Crystal record: RhCuF8 (Imm2)

The starting structure is that of PdF4 (Fdd2), with Pd replaced by equal parts of Rh and Cu in one ordered arrangement.

LDA: plane-wave DFT, gave the structure
HSE06: hybrid DFT, at the LDA geometry
SevenNet-l3i5: machine-learned potential, relaxed for itself

Computing times, on virtual CPUs of a shared Intel Xeon (Granite Rapids) server
Method | k-points | One run
LDA | 6×6×6 | 64 s on 4 CPUs
r2SCAN+rVV10 | 6×6×6 | 4.8 min on 1 CPU
HSE06 | 4×4×4 | 1.8 min on 6 CPUs
SevenNet-l3i5 | n/a | under 1 s on 1 CPU
One run is the wall time to compute the 10-atom cell from scratch, at fixed geometry with those k-points, plus any analysis of its bands, orbitals and charges, which differs between methods.

Bulk RhCuF8 was computed with parallel spins. At its relaxed geometry under LDA, the lower of two antiparallel starts ends within 15 meV per magnetic atom, so the true order is left open.

Property | LDA | HSE06 | SevenNet-l3i5
Band gap (eV) | 0.00 | 1.72 | n/a
Formation energy (eV/atom) | −1.463 | n/a | −1.316
Spin moment per atom (μB) | 0.19 | 0.20 | n/a
Volume per atom (Å³) | 11.45 | n/a | 14.37
Highest TO phonon at Γ (cm⁻¹) | 695 | n/a | 608

It has no band gap in LDA.

At 0 K, LDA finds it unstable against strain.

The crystal is orthorhombic (Imm2). Its primitive cell in JSON:
{"lattice_angstrom": [[4.6713, -2.6327, -0.2599], [4.6713, 2.6327, -0.2599], [-4.94, 0.0, 4.9307]], "species": ["F", "F", "F", "F", "F", "F", "F", "F", "Cu", "Rh"], "fractional": [[0.4307, 0.9639, 0.6973], [0.0361, 0.5693, 0.3027], [0.0009, 0.9991, 0.8152], [0.0009, 0.9991, 0.1848], [0.5493, 0.0603, 0.3048], [0.9397, 0.4507, 0.6952], [0.4871, 0.5129, 0.8065], [0.4871, 0.5129, 0.1935], [0.0074, 0.9926, 0.5], [0.2565, 0.7435, 0.0]]}